Relaxed structures: Ti2SiGe

Films of Ti2SiGe with (010) faces were cut to different thicknesses. Each has the bulk's composition, and bare surfaces. Indices refer to the conventional cell of the ordered crystal (Amm2). On the hexagonal axes of the simpler crystal in which Si and Ge aren't told apart, (010) is of the type {11-20}. The in-plane lattice was held at the bulk's, and all atoms relaxed.

The (010) surface of Ti2SiGe (P-6m2), 3.5 Å film, relaxed in PBEsol (GPAW):
8
Lattice="6.013 0 0 0 6.4782 0 0 0 14.7442" pbc="T T F"
Ge 0.376 0 6.352
Si 2.665 3.239 6.493
Ti 4.493 1.608 6.808
Ti 4.493 4.87 6.808
Ti 1.486 1.608 7.937
Ti 1.486 4.87 7.937
Si 5.671 3.239 8.251
Ge 3.383 0 8.392

The (010) surface of Ti2SiGe (P-6m2), 5.2 Å film, relaxed in PBEsol (GPAW):
12
Lattice="6.013 0 0 0 6.4782 0 0 0 16.4883" pbc="T T F"
Ge 0.537 0 6.273
Ti 4.55 1.476 6.652
Ti 4.55 5.002 6.652
Si 2.76 3.239 6.965
Ge 3.319 0 8.244
Ti 1.291 1.595 8.244
Si 5.383 3.239 8.244
Ti 1.291 4.883 8.244
Si 2.76 3.239 9.523
Ti 4.55 1.476 9.836
Ti 4.55 5.002 9.836
Ge 0.537 0 10.215

The (010) surface of Ti2SiGe (P-6m2), 7.0 Å film, relaxed in PBEsol (GPAW):
16
Lattice="6.013 0 0 0 6.4782 0 0 0 18.2325" pbc="T T F"
Ge 0.642 0 6.48
Ti 4.625 1.446 6.652
Ti 4.625 5.033 6.652
Si 3.094 3.239 7.732
Ge 3.146 0 8.013
Si 5.453 3.239 8.104
Ti 1.233 1.62 8.484
Ti 1.233 4.858 8.484
Ti 4.24 1.62 9.749
Ti 4.24 4.858 9.749
Si 2.447 3.239 10.129
Ge 0.139 0 10.22
Si 0.087 3.239 10.5
Ti 1.619 1.446 11.58
Ti 1.619 5.033 11.58
Ge 3.649 0 11.753
